Crystal record: Cr2FeRuN (P4/mmm)

Cr2FeRuN was derived from Cr2Fe2N (P4/mmm; itself made from Mn4N by substitution) by replacing 50% of the Fe by Ru in an ordered pattern.

How was it computed?
The geometry is from PBEsol (VASP, 520 eV cutoff) under symmetry constraints. Values from the machine-learned potential SevenNet-l3i5, r2SCAN (VASP) and PBE (GPAW) follow a separate relaxation.

Computing times, on virtual CPUs of a shared server
Method | k-points | One run
PBEsol (VASP) | 10×10×11 | not given
PBE (GPAW) | 10×10×11 | 1.9 min on 4 CPUs
r2SCAN (VASP) | 10×10×11 | not given
SevenNet-l3i5 | n/a | under 1 s on 1 CPU
One run is the wall time to compute the 5-atom cell from scratch, at fixed geometry with those k-points, plus any analysis of its bands, orbitals and charges, which differs between methods.

The density of states is a broadened average over interpolated bands, and can be 20% or more from the value at the Fermi level itself. The properties listed below are for a state with no moment on Cr or Fe.

What does the calculation predict?
Formation energy (eV/atom): PBEsol gives −0.198, SevenNet-l3i5 gives −0.153, r2SCAN gives 0.099, PBE gives −0.073
Volume per atom (Å³): PBEsol gives 10.40, SevenNet-l3i5 gives 10.95, r2SCAN gives 10.57, PBE gives 10.83
Bulk modulus (GPa): SevenNet-l3i5 gives 157
Density of states at E_F (states/eV per atom): PBEsol gives 1.19, r2SCAN gives 1.13, PBE gives 1.26
Shear modulus (GPa): SevenNet-l3i5 gives 34
Highest phonon at Γ (cm⁻¹): SevenNet-l3i5 gives 660

It has no band gap in PBEsol, and the states at the Fermi level are mainly Cr d, Fe d and Ru d. Local-orbital PBE in the program SIESTA disagrees on the shear modulus, giving 167 GPa.

What is known of its stability?
At 0 K, local-orbital PBE in the program SIESTA finds it unstable, with imaginary vibration at the zone centre (down to 178i cm⁻¹).

Where are the atoms?
The crystal is tetragonal (P4/mmm). Its primitive cell in POSCAR format:
Cr2FeRuN
1.0
3.7648 0 0
0 3.7648 0
0 0 3.6689
N Cr Ru Fe
1 2 1 1
Direct
0.5 0.5 0.5
0.5 0 0.5
0 0.5 0.5
0 0 0
0.5 0.5 0